Relaxed structures: Ba4PdSeI2

One point defect at a time was put into Ba4PdSeI2: Pd vacancy; Se-on-Pd antisite. The perfect cell has 32 atoms. Its lattice was held, and the atoms relaxed.

A neutral Pd vacancy in Ba4PdSeI2 (P2/m), 32-atom cell, relaxed in r2SCAN:
{"group": "C2/m", "cell": {"a": 16.572, "b": 18.705, "c": 10.262, "beta": 124.82}, "sites": [["Ba", "4i", 0.2274, 0.5, 0.2048], ["Ba", "4i", 0.2336, 0, 0.2093], ["Ba", "8j", 0.0111, 0.3753, 0.7913], ["Ba", "8j", 0.0114, 0.1281, 0.7848], ["Ba", "8j", 0.2264, 0.2505, 0.203], ["I", "2c", 0, 0, 0.5], ["I", "2d", 0, 0.5, 0.5], ["I", "4h", 0, 0.2511, 0.5], ["I", "8j", 0.2497, 0.1249, 0.4983], ["Pd", "2b", 0, 0.5, 0], ["Pd", "4g", 0, 0.2481, 0], ["Se", "8j", 0.249, 0.124, 0.0009]]}

A neutral Pd vacancy in Ba4PdSeI2 (P2/m), 32-atom cell, relaxed in PBEsol:
{"group": "C2/m", "cell": {"a": 16.284, "b": 18.253, "c": 9.956, "beta": 124.79}, "sites": [["Ba", "4i", 0.2346, 0.5, 0.2135], ["Ba", "4i", 0.2371, 0, 0.2151], ["Ba", "8j", 0.0106, 0.1277, 0.7825], ["Ba", "8j", 0.0106, 0.3756, 0.7897], ["Ba", "8j", 0.2328, 0.2505, 0.211], ["I", "2c", 0, 0, 0.5], ["I", "2d", 0, 0.5, 0.5], ["I", "4h", 0, 0.2519, 0.5], ["I", "8j", 0.25, 0.1252, 0.4986], ["Pd", "2b", 0, 0.5, 0], ["Pd", "4g", 0, 0.2479, 0], ["Se", "8j", 0.249, 0.1243, 0.0006]]}

A neutral Se-on-Pd antisite in Ba4PdSeI2 (P2/m), 32-atom cell, relaxed in r2SCAN:
{"group": "C2/m", "cell": {"a": 16.572, "b": 18.705, "c": 10.262, "beta": 124.82}, "sites": [["Ba", "4i", 0.2256, 0.5, 0.202], ["Ba", "4i", 0.2378, 0, 0.2144], ["Ba", "8j", 0.0104, 0.1271, 0.7887], ["Ba", "8j", 0.0112, 0.3758, 0.79], ["Ba", "8j", 0.2282, 0.2525, 0.2037], ["I", "2c", 0, 0, 0.5], ["I", "2d", 0, 0.5, 0.5], ["I", "4h", 0, 0.2496, 0.5], ["I", "8j", 0.2496, 0.1253, 0.4957], ["Pd", "2b", 0, 0.5, 0], ["Pd", "4g", 0, 0.2505, 0], ["Se", "2a", 0, 0, 0], ["Se", "8j", 0.2485, 0.1243, 0.0034]]}

A neutral Se-on-Pd antisite in Ba4PdSeI2 (P2/m), 32-atom cell, relaxed in PBEsol:
{"group": "C2/m", "cell": {"a": 16.284, "b": 18.253, "c": 9.956, "beta": 124.79}, "sites": [["Ba", "4i", 0.233, 0.5, 0.2114], ["Ba", "4i", 0.2382, 0, 0.2175], ["Ba", "8j", 0.0094, 0.1269, 0.7855], ["Ba", "8j", 0.0112, 0.3762, 0.7893], ["Ba", "8j", 0.2336, 0.2521, 0.2108], ["I", "2c", 0, 0, 0.5], ["I", "2d", 0, 0.5, 0.5], ["I", "4h", 0, 0.2515, 0.5], ["I", "8j", 0.2496, 0.3743, 0.5028], ["Pd", "2b", 0, 0.5, 0], ["Pd", "4g", 0, 0.2506, 0], ["Se", "2a", 0, 0, 0], ["Se", "8j", 0.2486, 0.1246, 0.0024]]}
